MgCu3S2Se2 (R3m)

This crystal was derived from MgZn3S2Se2 (R3m; itself made from ZnS by substitution) by replacing Zn by Cu.

Structure relaxed by r2SCAN in the program VASP. Also run on that structure: the hybrid HSE06 (VASP). Relaxed separately: PBEsol (VASP) and the machine-learned potential MACE-MPA-0.

Computing times, on virtual CPUs of a shared Intel Xeon server
Method | k-points | One run
r2SCAN (VASP) | 11×11×11 | 4.6 min on 16 CPUs
PBEsol (VASP) | 11×11×11 | 3.3 min on 4 CPUs
HSE06 (VASP) | 10×10×10 | 2.9 h on 16 CPUs
MACE-MPA-0 | n/a | under 1 s on 1 CPU
One run is the wall time to compute the 8-atom cell from scratch, at fixed geometry with those k-points, plus any analysis of its bands, orbitals and charges, which differs between methods. HSE06 (VASP) takes its exact exchange from every second k-point along each axis.

The formation energy's elemental references include the S8 molecule. HSE06 tends to make a metal's bands too wide and its moments too large, so a GGA is often nearer to measurement. The density of states is a broadened average over interpolated bands, and can be 20% or more from the value at the Fermi level itself.

data_MgCu3S2Se2
_symmetry_space_group_name_H-M 'R3m'
_symmetry_Int_Tables_number 160
_cell_length_a 3.8
_cell_length_b 3.8
_cell_length_c 38.223
_cell_angle_alpha 90
_cell_angle_beta 90
_cell_angle_gamma 120
loop_
_atom_site_label
_atom_site_fract_x
_atom_site_fract_y
_atom_site_fract_z
Mg1 0 0 0.9934
S1 0 0 0.5211
S2 0 0 0.9299
Cu1 0 0 0.5807
Cu2 0 0 0.4189
Cu3 0 0 0.172
Se1 0 0 0.3575
Se2 0 0 0.1097

Formation energy (eV/atom): r2SCAN gives −0.483, PBEsol gives −0.371, MACE-MPA-0 gives −0.378
Volume per atom (Å³): r2SCAN gives 19.91, PBEsol gives 19.48, MACE-MPA-0 gives 20.80
Bulk modulus (GPa): MACE-MPA-0 gives 61
Density of states at E_F (states/eV per atom): r2SCAN gives 0.69, HSE06 gives 0.52, PBEsol gives 0.68

It has no band gap in r2SCAN, and the states at the Fermi level are mainly Cu d, S p and Se p. It has none in HSE06 either.

At 0 K, MACE-MPA-0 finds no imaginary vibration in a supercell of 32 atoms.